Relaxed structures: GaAl2BP4

In GaAl2BP4, every P atom was replaced by As or Sb. Each began in the structure of GaAl2BP4, and the atoms and the lattice relaxed within its symmetry.

GaAl2BP4 (Pmm2), relaxed in r2SCAN (our DFT code):
{"group": "Pmm2", "cell": {"a": 3.676, "b": 7.411, "c": 5.307}, "sites": [["Al", "2h", 0.5, 0.2319, 0.5012], ["B", "1a", 0, 0, 0.0095], ["Ga", "1b", 0, 0.5, 0.9982], ["P", "1c", 0.5, 0, 0.804], ["P", "1d", 0.5, 0.5, 0.7293], ["P", "2g", 0, 0.2212, 0.2283]]}

GaAl2BP4 (Pmm2), relaxed in PBEsol (our DFT code):
{"group": "Pmm2", "cell": {"a": 3.656, "b": 7.384, "c": 5.303}, "sites": [["Al", "2h", 0.5, 0.2305, 0.5016], ["B", "1a", 0, 0, 0.0084], ["Ga", "1b", 0, 0.5, 0.999], ["P", "1c", 0.5, 0, 0.8075], ["P", "1d", 0.5, 0.5, 0.7284], ["P", "2g", 0, 0.2201, 0.2268]]}

GaAl2BP4 (Pmm2), relaxed in WC (GPAW):
{"group": "Pmm2", "cell": {"a": 3.665, "b": 7.41, "c": 5.31}, "sites": [["Al", "2h", 0.5, 0.2298, 0.5017], ["B", "1a", 0, 0, 0.0088], ["Ga", "1b", 0, 0.5, 0.9995], ["P", "1c", 0.5, 0, 0.8077], ["P", "1d", 0.5, 0.5, 0.7249], ["P", "2g", 0, 0.2188, 0.2279]]}

GaAl2BP4 (Pmm2), relaxed in BEEF-vdW (VASP):
{"group": "Pmm2", "cell": {"a": 3.698, "b": 7.46, "c": 5.332}, "sites": [["Al", "2h", 0.5, 0.231, 0.5013], ["B", "1a", 0, 0, 0.0104], ["Ga", "1b", 0, 0.5, 0.9976], ["P", "1c", 0.5, 0, 0.8051], ["P", "1d", 0.5, 0.5, 0.726], ["P", "2g", 0, 0.2198, 0.2291]]}

GaAl2BP4 (Pmm2), relaxed in r2SCAN+rVV10 (VASP):
{"group": "Pmm2", "cell": {"a": 3.663, "b": 7.392, "c": 5.296}, "sites": [["Al", "2h", 0.5, 0.2317, 0.5014], ["B", "1a", 0, 0, 0.0092], ["Ga", "1b", 0, 0.5, 0.9985], ["P", "1c", 0.5, 0, 0.8042], ["P", "1d", 0.5, 0.5, 0.7288], ["P", "2g", 0, 0.2211, 0.2283]]}

GaAl2BAs4 (Pmm2), relaxed in r2SCAN (our DFT code):
{"group": "Pmm2", "cell": {"a": 3.835, "b": 7.72, "c": 5.511}, "sites": [["Al", "2h", 0.5, 0.2328, 0.5011], ["As", "1c", 0.5, 0, 0.8012], ["As", "1d", 0.5, 0.5, 0.7291], ["As", "2g", 0, 0.2233, 0.2305], ["B", "1a", 0, 0, 0.0097], ["Ga", "1b", 0, 0.5, 0.997]]}

GaAl2BAs4 (Pmm2), relaxed in PBEsol (our DFT code):
{"group": "Pmm2", "cell": {"a": 3.819, "b": 7.699, "c": 5.51}, "sites": [["Al", "2h", 0.5, 0.2313, 0.5014], ["As", "1c", 0.5, 0, 0.8048], ["As", "1d", 0.5, 0.5, 0.728], ["As", "2g", 0, 0.2223, 0.2291], ["B", "1a", 0, 0, 0.0089], ["Ga", "1b", 0, 0.5, 0.9974]]}

GaAl2BAs4 (Pmm2), relaxed in WC (GPAW):
{"group": "Pmm2", "cell": {"a": 3.829, "b": 7.723, "c": 5.519}, "sites": [["Al", "2h", 0.5, 0.231, 0.5015], ["As", "1c", 0.5, 0, 0.8048], ["As", "1d", 0.5, 0.5, 0.7262], ["As", "2g", 0, 0.2216, 0.2297], ["B", "1a", 0, 0, 0.009], ["Ga", "1b", 0, 0.5, 0.9977]]}

GaAl2BAs4 (Pmm2), relaxed in BEEF-vdW (VASP):
{"group": "Pmm2", "cell": {"a": 3.886, "b": 7.827, "c": 5.575}, "sites": [["Al", "2h", 0.5, 0.2316, 0.5012], ["As", "1c", 0.5, 0, 0.8027], ["As", "1d", 0.5, 0.5, 0.7256], ["As", "2g", 0, 0.222, 0.2313], ["B", "1a", 0, 0, 0.0107], ["Ga", "1b", 0, 0.5, 0.9959]]}

GaAl2BAs4 (Pmm2), relaxed in r2SCAN+rVV10 (VASP):
{"group": "Pmm2", "cell": {"a": 3.825, "b": 7.705, "c": 5.5}, "sites": [["Al", "2h", 0.5, 0.2327, 0.5012], ["As", "1c", 0.5, 0, 0.8013], ["As", "1d", 0.5, 0.5, 0.7288], ["As", "2g", 0, 0.2234, 0.2305], ["B", "1a", 0, 0, 0.0092], ["Ga", "1b", 0, 0.5, 0.9973]]}

GaAl2BSb4 (Pmm2), relaxed in r2SCAN (our DFT code):
{"group": "Pmm2", "cell": {"a": 4.178, "b": 8.401, "c": 5.986}, "sites": [["Al", "2h", 0.5, 0.2335, 0.5009], ["B", "1a", 0, 0, 0.0077], ["Ga", "1b", 0, 0.5, 0.9972], ["Sb", "1c", 0.5, 0, 0.7999], ["Sb", "1d", 0.5, 0.5, 0.7316], ["Sb", "2g", 0, 0.2253, 0.2308]]}

GaAl2BSb4 (Pmm2), relaxed in PBEsol (our DFT code):
{"group": "Pmm2", "cell": {"a": 4.153, "b": 8.359, "c": 5.968}, "sites": [["Al", "2h", 0.5, 0.2319, 0.5012], ["B", "1a", 0, 0, 0.0072], ["Ga", "1b", 0, 0.5, 0.9974], ["Sb", "1c", 0.5, 0, 0.8035], ["Sb", "1d", 0.5, 0.5, 0.7302], ["Sb", "2g", 0, 0.2244, 0.2296]]}

GaAl2BSb4 (Pmm2), relaxed in WC (GPAW):
{"group": "Pmm2", "cell": {"a": 4.149, "b": 8.354, "c": 5.961}, "sites": [["Al", "2h", 0.5, 0.2318, 0.5012], ["B", "1a", 0, 0, 0.0073], ["Ga", "1b", 0, 0.5, 0.9975], ["Sb", "1c", 0.5, 0, 0.8036], ["Sb", "1d", 0.5, 0.5, 0.7296], ["Sb", "2g", 0, 0.2241, 0.2297]]}

GaAl2BSb4 (Pmm2), relaxed in BEEF-vdW (VASP):
{"group": "Pmm2", "cell": {"a": 4.232, "b": 8.519, "c": 6.055}, "sites": [["Al", "2h", 0.5, 0.2323, 0.501], ["B", "1a", 0, 0, 0.0086], ["Ga", "1b", 0, 0.5, 0.9965], ["Sb", "1c", 0.5, 0, 0.8016], ["Sb", "1d", 0.5, 0.5, 0.7282], ["Sb", "2g", 0, 0.2238, 0.2315]]}

GaAl2BSb4 (Pmm2), relaxed in r2SCAN+rVV10 (VASP):
{"group": "Pmm2", "cell": {"a": 4.168, "b": 8.387, "c": 5.977}, "sites": [["Al", "2h", 0.5, 0.2334, 0.501], ["B", "1a", 0, 0, 0.0069], ["Ga", "1b", 0, 0.5, 0.9981], ["Sb", "1c", 0.5, 0, 0.7998], ["Sb", "1d", 0.5, 0.5, 0.732], ["Sb", "2g", 0, 0.2255, 0.2306]]}

GaAl2BAs4 (Pmm2), held on the lattice of GaAl2BP4, relaxed in r2SCAN (our DFT code):
{"group": "Pmm2", "cell": {"a": 3.676, "b": 7.411, "c": 5.307}, "sites": [["Al", "2h", 0.5, 0.2319, 0.5017], ["As", "1c", 0.5, 0, 0.8034], ["As", "1d", 0.5, 0.5, 0.7286], ["As", "2g", 0, 0.2232, 0.2291], ["B", "1a", 0, 0, 0.0047], ["Ga", "1b", 0, 0.5, 0.0018]]}

GaAl2BAs4 (Pmm2), held on the lattice of GaAl2BP4, relaxed in PBEsol (our DFT code):
{"group": "Pmm2", "cell": {"a": 3.656, "b": 7.384, "c": 5.303}, "sites": [["Al", "2h", 0.5, 0.2301, 0.5021], ["As", "1c", 0.5, 0, 0.807], ["As", "1d", 0.5, 0.5, 0.727], ["As", "2g", 0, 0.2223, 0.2278], ["B", "1a", 0, 0, 0.0039], ["Ga", "1b", 0, 0.5, 0.0022]]}

GaAl2BAs4 (Pmm2), held on the lattice of GaAl2BP4, relaxed in WC (GPAW):
{"group": "Pmm2", "cell": {"a": 3.665, "b": 7.41, "c": 5.31}, "sites": [["Al", "2h", 0.5, 0.2297, 0.5023], ["As", "1c", 0.5, 0, 0.8071], ["As", "1d", 0.5, 0.5, 0.7245], ["As", "2g", 0, 0.2213, 0.2287], ["B", "1a", 0, 0, 0.0038], ["Ga", "1b", 0, 0.5, 0.0027]]}

GaAl2BAs4 (Pmm2), held on the lattice of GaAl2BP4, relaxed in BEEF-vdW (VASP):
{"group": "Pmm2", "cell": {"a": 3.698, "b": 7.46, "c": 5.332}, "sites": [["Al", "2h", 0.5, 0.2306, 0.5019], ["As", "1c", 0.5, 0, 0.805], ["As", "1d", 0.5, 0.5, 0.7255], ["As", "2g", 0, 0.222, 0.2297], ["B", "1a", 0, 0, 0.0044], ["Ga", "1b", 0, 0.5, 0.0019]]}

GaAl2BAs4 (Pmm2), held on the lattice of GaAl2BP4, relaxed in r2SCAN+rVV10 (VASP):
{"group": "Pmm2", "cell": {"a": 3.663, "b": 7.392, "c": 5.295}, "sites": [["Al", "2h", 0.5, 0.2318, 0.5018], ["As", "1c", 0.5, 0, 0.8034], ["As", "1d", 0.5, 0.5, 0.7283], ["As", "2g", 0, 0.2231, 0.2291], ["B", "1a", 0, 0, 0.004], ["Ga", "1b", 0, 0.5, 0.0023]]}
